Relaxed structures: Al3As2Sb

In Al3As2Sb, a fraction x of the Al atoms was replaced by Ga. Every composition used one cell of 12 atoms with 6 of these sites, and the atoms and the lattice relaxed.

Al5GaAs4Sb2 (Cm), relaxed in PBE:
{"group": "Cm", "cell": {"a": 7.214, "b": 12.501, "c": 7.214, "beta": 109.47}, "sites": [["Al", "2a", 0.0137, 0.5, 0.4864], ["Al", "4b", 0.4936, 0.1759, 0.0058], ["Al", "4b", 0.4943, 0.3242, 0.5062], ["As", "4b", 0.1251, 0.1686, 0.8747], ["As", "4b", 0.1258, 0.3312, 0.3743], ["Ga", "2a", 0.0104, 0, 0.9895], ["Sb", "2a", 0.1226, 0.5, 0.8746], ["Sb", "2a", 0.1255, 0, 0.3774]]}

Al3Ga3As4Sb2 (Cm), relaxed in r2SCAN:
{"group": "Cm", "cell": {"a": 7.144, "b": 12.374, "c": 7.143, "beta": 109.47}, "sites": [["Al", "2a", 0.4848, 0.5, 0.0124], ["Al", "4b", 0.0072, 0.1761, 0.4943], ["As", "4b", 0.3741, 0.331, 0.1256], ["As", "4b", 0.3758, 0.1681, 0.625], ["Ga", "2a", 0.49, 0, 0.5115], ["Ga", "4b", 0.005, 0.3251, 0.9941], ["Sb", "2a", 0.3743, 0, 0.1239], ["Sb", "2a", 0.3768, 0.5, 0.6242]]}

AlGa5As4Sb2 (P1), relaxed in PBE:
12
Lattice="-4.1717 0.0024 -5.8964 -4.1724 -0.0024 5.8969 2.0859 6.2543 2.9457" pbc="T T T"
Ga -2.09 6.255 -2.815
Sb -2.087 0.006 -1.483
As -2.085 4.146 -1.48
Ga -4.169 4.062 -0.068
As -4.173 2.105 1.479
As 0.002 2.104 1.478
Sb -4.173 6.253 1.469
Al -6.258 2.199 2.87
Ga -2.085 2.189 2.884
Ga -2.084 6.252 3.083
As -2.087 4.148 4.425
Ga -4.175 4.062 5.832

Ga3As2Sb (Imm2), relaxed in r2SCAN:
{"group": "Imm2", "cell": {"a": 4.118, "b": 12.347, "c": 5.82}, "sites": [["As", "4d", 0, 0.3316, 0.7499], ["Ga", "2b", 0, 0.5, 0.9764], ["Ga", "4d", 0, 0.1752, 0.0115], ["Sb", "2a", 0, 0, 0.7508]]}
